Relaxed structures: Ca3Pd2

Films of Ca3Pd2 were cut with (100) or (101) faces. Each has the bulk's composition, and bare surfaces. The in-plane lattice was held at the bulk's, and all atoms relaxed.

The (100) surface of Ca3Pd2 (P4/mbm), 15.4 Å film, relaxed in r2SCAN:
20
Lattice="7.7867 0 0 0 4.1576 0 0 0 27.0405" pbc="T T F"
Ca 7.013 2.079 6.43
Pd 1.041 0 7.132
Ca 3.848 0 7.442
Pd 6.587 0 8.623
Ca 1.251 2.079 9.134
Ca 5.094 2.079 10.232
Pd 2.896 0 10.523
Ca 7.69 0 11.616
Pd 4.821 0 12.554
Ca 2.586 2.079 12.813
Ca 6.479 2.079 14.228
Pd 0.928 0 14.487
Ca 3.796 0 15.425
Pd 6.79 0 16.517
Ca 1.2 2.079 16.809
Ca 5.145 2.079 17.906
Pd 2.694 0 18.417
Ca 7.741 0 19.598
Pd 4.935 0 19.909
Ca 3.119 2.079 20.611

The (100) surface of Ca3Pd2 (P4/mbm), 15.4 Å film, relaxed in PBEsol:
20
Lattice="7.7093 0 0 0 4.0994 0 0 0 27.0405" pbc="T T F"
Ca 6.925 2.05 6.496
Pd 1.041 0 7.167
Ca 3.815 0 7.535
Pd 6.536 0 8.677
Ca 1.231 2.05 9.169
Ca 5.041 2.05 10.277
Pd 2.863 0 10.553
Ca 7.614 0 11.635
Pd 4.777 0 12.567
Ca 2.558 2.05 12.816
Ca 6.412 2.05 14.224
Pd 0.922 0 14.474
Ca 3.759 0 15.406
Pd 6.717 0 16.487
Ca 1.187 2.05 16.764
Ca 5.086 2.05 17.871
Pd 2.682 0 18.364
Ca 7.67 0 19.506
Pd 4.896 0 19.874
Ca 3.071 2.05 20.544

The (101) surface of Ca3Pd2 (P4/mbm), 14.5 Å film, relaxed in r2SCAN:
40
Lattice="7.7867 0 0 0 8.8271 0 0 0 26.8312" pbc="T T F"
Ca 6.41 1.429 6.541
Ca 0.369 7.242 6.788
Pd 2.975 6.237 6.905
Pd 5.157 7.82 7.463
Ca 1.408 3.756 7.684
Ca 5.107 4.879 8.259
Pd 0.844 0.816 8.358
Ca 3.742 1.34 8.665
Pd 6.665 2.532 9.172
Ca 2.614 6.995 9.56
Ca 6.511 8.271 10.018
Pd 2.894 4.01 10.184
Ca 7.74 4.965 10.669
Ca 1.226 1.642 11.242
Pd 4.886 5.806 11.178
Ca 5.103 2.821 11.846
Pd 0.963 7.509 12.059
Ca 3.87 8.385 12.526
Pd 6.761 0.433 12.971
Ca 2.624 5.062 13.08
Ca 6.517 6.304 13.751
Pd 2.868 2.106 13.86
Ca 7.764 2.981 14.305
Pd 4.856 3.857 14.772
Ca 1.209 8.545 14.985
Ca 5.119 0.897 15.59
Pd 0.992 5.56 15.653
Ca 3.847 6.401 16.162
Pd 6.787 7.356 16.647
Ca 2.618 3.095 16.813
Ca 6.508 4.371 17.271
Pd 2.771 0.007 17.659
Ca 7.635 1.198 18.167
Pd 4.737 1.723 18.473
Ca 1.214 6.487 18.572
Ca 5.301 7.61 19.147
Pd 1.263 3.546 19.368
Pd 6.868 5.129 19.927
Ca 4.262 4.124 20.043
Ca 2.517 1.11 20.29

The (101) surface of Ca3Pd2 (P4/mbm), 14.5 Å film, relaxed in PBEsol:
40
Lattice="7.7093 0 0 0 8.7315 0 0 0 26.8312" pbc="T T F"
Ca 6.352 1.394 6.63
Ca 0.323 7.123 6.867
Pd 2.926 6.166 6.981
Pd 5.088 7.727 7.551
Ca 1.395 3.697 7.75
Ca 5.053 4.816 8.322
Pd 0.849 0.769 8.417
Ca 3.721 1.339 8.744
Pd 6.616 2.49 9.235
Ca 2.587 6.932 9.599
Ca 6.45 8.175 10.071
Pd 2.866 3.97 10.219
Ca 7.67 4.913 10.699
Pd 4.84 5.744 11.201
Ca 1.212 1.623 11.266
Ca 5.058 2.795 11.871
Pd 0.958 7.428 12.081
Ca 3.835 8.293 12.538
Pd 6.693 0.43 12.983
Ca 2.6 5.008 13.082
Ca 6.455 6.235 13.749
Pd 2.839 2.082 13.849
Ca 7.69 2.95 14.294
Pd 4.813 3.815 14.75
Ca 1.203 8.448 14.96
Ca 5.066 0.888 15.565
Pd 0.985 5.499 15.63
Ca 3.816 6.33 16.132
Pd 6.721 7.273 16.612
Ca 2.595 3.068 16.76
Ca 6.442 4.311 17.232
Pd 2.761 0.021 17.596
Ca 7.576 1.172 18.087
Pd 4.704 1.742 18.414
Ca 1.198 6.427 18.51
Ca 5.249 7.545 19.081
Pd 1.233 3.516 19.28
Pd 6.781 5.077 19.851
Ca 4.178 4.12 19.964
Ca 2.497 1.117 20.201
